Relaxed structures: MgH2

In MgH2, every Mg atom was replaced by Hg or Pb. Each began in the structure of MgH2, and the atoms and the lattice relaxed within its symmetry.

MgH2 (P42/mnm), relaxed in LDA (CP2K):
{"group": "P4_2/mnm", "cell": {"a": 4.41, "c": 2.946}, "sites": [["H", "4f", 0.1984, 0.8016, 0.5], ["Mg", "2a", 0, 0, 0]]}

HgH2 (P42/mnm), relaxed in PBE (GPAW) (doubtful: it relaxed to a cell whose proportions differ from the given one's by over 8%):
{"group": "P4_2/mnm", "cell": {"a": 5.38, "c": 3.851}, "sites": [["H", "4f", 0.2196, 0.2196, 0], ["Hg", "2a", 0, 0, 0]]}

HgH2 (P42/mnm), relaxed in r2SCAN (VASP):
{"group": "P4_2/mnm", "cell": {"a": 5.258, "c": 3.513}, "sites": [["H", "4f", 0.2235, 0.2235, 0], ["Hg", "2a", 0, 0, 0]]}

HgH2 (P42/mnm), relaxed in LDA (CP2K):
{"group": "P4_2/mnm", "cell": {"a": 5.026, "c": 3.18}, "sites": [["H", "4f", 0.2359, 0.2359, 0], ["Hg", "2a", 0, 0, 0]]}

PbH2 (P42/mnm), unstable to distortion according to a learned potential, relaxed in r2SCAN (VASP):
{"group": "P4_2/mnm", "cell": {"a": 5.067, "c": 3.783}, "sites": [["H", "4f", 0.1864, 0.8136, 0.5], ["Pb", "2a", 0, 0, 0]]}

PbH2 (P42/mnm), unstable to distortion according to a learned potential, relaxed in LDA (CP2K):
{"group": "P4_2/mnm", "cell": {"a": 4.768, "c": 3.708}, "sites": [["H", "4f", 0.1837, 0.8163, 0.5], ["Pb", "2a", 0, 0, 0]]}
